Relaxed structures: CaBi3

In CaBi3, every Ca atom was replaced by Sr or La. Each began in the structure of CaBi3, and the atoms and the lattice relaxed within its symmetry.

SrBi3 (Pm-3m), relaxed in PBEsol (VASP):
{"group": "Pm-3m", "cell": {"a": 4.989}, "sites": [["Bi", "3d", 0, 0, 0.5], ["Sr", "1b", 0.5, 0.5, 0.5]]}

SrBi3 (Pm-3m), held on the lattice of CaBi3, relaxed in PBEsol (VASP):
{"group": "Pm-3m", "cell": {"a": 4.917}, "sites": [["Bi", "3d", 0, 0, 0.5], ["Sr", "1b", 0.5, 0.5, 0.5]]}
